Relaxed structures: Ca3Cu2Zn2P4

In Ca3Cu2Zn2P4, every Cu atom was replaced by Li or Ag. Each began in the structure of Ca3Cu2Zn2P4, and the atoms and the lattice relaxed within its symmetry.

Ca3Cu2Zn2P4 (P-3m1), relaxed in r2SCAN+SOC:
{"group": "P-3m1", "cell": {"a": 4.013, "c": 14.681}, "sites": [["Ca", "1a", 0, 0, 0], ["Ca", "2c", 0, 0, 0.2681], ["Cu", "2d", "1/3", "2/3", 0.1352], ["P", "2d", "1/3", "2/3", 0.3904], ["P", "2d", "1/3", "2/3", 0.8658], ["Zn", "2d", "1/3", "2/3", 0.562]]}

Ca3Li2Zn2P4 (P-3m1), relaxed in PBEsol:
{"group": "P-3m1", "cell": {"a": 4.1, "c": 14.027}, "sites": [["Ca", "1a", 0, 0, 0], ["Ca", "2c", 0, 0, 0.2653], ["Li", "2d", "1/3", "2/3", 0.1317], ["P", "2d", "1/3", "2/3", 0.3873], ["P", "2d", "1/3", "2/3", 0.868], ["Zn", "2d", "1/3", "2/3", 0.5646]]}

Ca3Li2Zn2P4 (P-3m1), relaxed in r2SCAN+SOC:
{"group": "P-3m1", "cell": {"a": 4.128, "c": 14.235}, "sites": [["Ca", "1a", 0, 0, 0], ["Ca", "2c", 0, 0, 0.2654], ["Li", "2d", "1/3", "2/3", 0.1317], ["P", "2d", "1/3", "2/3", 0.3883], ["P", "2d", "1/3", "2/3", 0.8679], ["Zn", "2d", "1/3", "2/3", 0.5639]]}

Ca3Li2Zn2P4 (P-3m1), relaxed in HSE06:
{"group": "P-3m1", "cell": {"a": 4.137, "c": 14.263}, "sites": [["Ca", "1a", 0, 0, 0], ["Ca", "2c", 0, 0, 0.2646], ["Li", "2d", "1/3", "2/3", 0.1312], ["P", "2d", "1/3", "2/3", 0.3874], ["P", "2d", "1/3", "2/3", 0.8682], ["Zn", "2d", "1/3", "2/3", 0.5639]]}

Ca3Li2Zn2P4 (P-3m1), relaxed in HISS:
{"group": "P-3m1", "cell": {"a": 4.126, "c": 14.266}, "sites": [["Ca", "1a", 0, 0, 0], ["Ca", "2c", 0, 0, 0.2648], ["Li", "2d", "1/3", "2/3", 0.1313], ["P", "2d", "1/3", "2/3", 0.3882], ["P", "2d", "1/3", "2/3", 0.8681], ["Zn", "2d", "1/3", "2/3", 0.5635]]}

Ca3Ag2Zn2P4 (P-3m1), relaxed in r2SCAN+SOC:
{"group": "P-3m1", "cell": {"a": 4.212, "c": 14.49}, "sites": [["Ag", "2d", "1/3", "2/3", 0.1373], ["Ca", "1a", 0, 0, 0], ["Ca", "2c", 0, 0, 0.2721], ["P", "2d", "1/3", "2/3", 0.3917], ["P", "2d", "1/3", "2/3", 0.8648], ["Zn", "2d", "1/3", "2/3", 0.5623]]}

Ca3Ag2Zn2P4 (P-3m1), relaxed in HSE06:
{"group": "P-3m1", "cell": {"a": 4.23, "c": 14.524}, "sites": [["Ag", "2d", "1/3", "2/3", 0.1367], ["Ca", "1a", 0, 0, 0], ["Ca", "2c", 0, 0, 0.2709], ["P", "2d", "1/3", "2/3", 0.3908], ["P", "2d", "1/3", "2/3", 0.8648], ["Zn", "2d", "1/3", "2/3", 0.5622]]}

Ca3Ag2Zn2P4 (P-3m1), relaxed in HISS:
{"group": "P-3m1", "cell": {"a": 4.221, "c": 14.519}, "sites": [["Ag", "2d", "1/3", "2/3", 0.1365], ["Ca", "1a", 0, 0, 0], ["Ca", "2c", 0, 0, 0.2709], ["P", "2d", "1/3", "2/3", 0.3916], ["P", "2d", "1/3", "2/3", 0.8646], ["Zn", "2d", "1/3", "2/3", 0.5618]]}
